Relaxed structures: TaNbN2

Biaxial strain was applied to TaNbN2 in the (0001) plane. Positive strain is tensile. The atoms and the rest of the lattice relaxed, so that the only stress is the imposed one.

TaNbN2 (P-3m1), relaxed in PBE (VASP):
{"group": "P-3m1", "cell": {"a": 2.975, "c": 11.208}, "sites": [["N", "1a", 0, 0, 0], ["N", "1b", 0, 0, 0.5], ["N", "2c", 0, 0, 0.2503], ["Nb", "2d", "1/3", "2/3", 0.8757], ["Ta", "2d", "1/3", "2/3", 0.3742]]}

TaNbN2 (P-3m1), -2.4% biaxial strain in the (0001) plane, relaxed in PBE (VASP):
{"group": "P-3m1", "cell": {"a": 2.904, "c": 11.349}, "sites": [["N", "1a", 0, 0, 0], ["N", "1b", 0, 0, 0.5], ["N", "2c", 0, 0, 0.2501], ["Nb", "2d", "1/3", "2/3", 0.8757], ["Ta", "2d", "1/3", "2/3", 0.3743]]}

TaNbN2 (P-3m1), -1.2% biaxial strain in the (0001) plane, relaxed in PBE (VASP):
{"group": "P-3m1", "cell": {"a": 2.939, "c": 11.277}, "sites": [["N", "1a", 0, 0, 0], ["N", "1b", 0, 0, 0.5], ["N", "2c", 0, 0, 0.2502], ["Nb", "2d", "1/3", "2/3", 0.8757], ["Ta", "2d", "1/3", "2/3", 0.3742]]}

TaNbN2 (P-3m1), +1.2% biaxial strain in the (0001) plane, relaxed in PBE (VASP):
{"group": "P-3m1", "cell": {"a": 3.011, "c": 11.137}, "sites": [["N", "1a", 0, 0, 0], ["N", "1b", 0, 0, 0.5], ["N", "2c", 0, 0, 0.2504], ["Nb", "2d", "1/3", "2/3", 0.8757], ["Ta", "2d", "1/3", "2/3", 0.3742]]}

TaNbN2 (P-3m1), +2.4% biaxial strain in the (0001) plane, relaxed in PBE (VASP):
{"group": "P-3m1", "cell": {"a": 3.047, "c": 11.065}, "sites": [["N", "1a", 0, 0, 0], ["N", "1b", 0, 0, 0.5], ["N", "2c", 0, 0, 0.2506], ["Nb", "2d", "1/3", "2/3", 0.8758], ["Ta", "2d", "1/3", "2/3", 0.3742]]}

TaNbN2 (P-3m1), +2.4% biaxial strain in the (0001) plane, other dimensions held, relaxed in PBE (VASP):
{"group": "P-3m1", "cell": {"a": 3.047, "c": 11.208}, "sites": [["N", "1a", 0, 0, 0], ["N", "1b", 0, 0, 0.5], ["N", "2c", 0, 0, 0.2507], ["Nb", "2d", "1/3", "2/3", 0.8758], ["Ta", "2d", "1/3", "2/3", 0.3742]]}
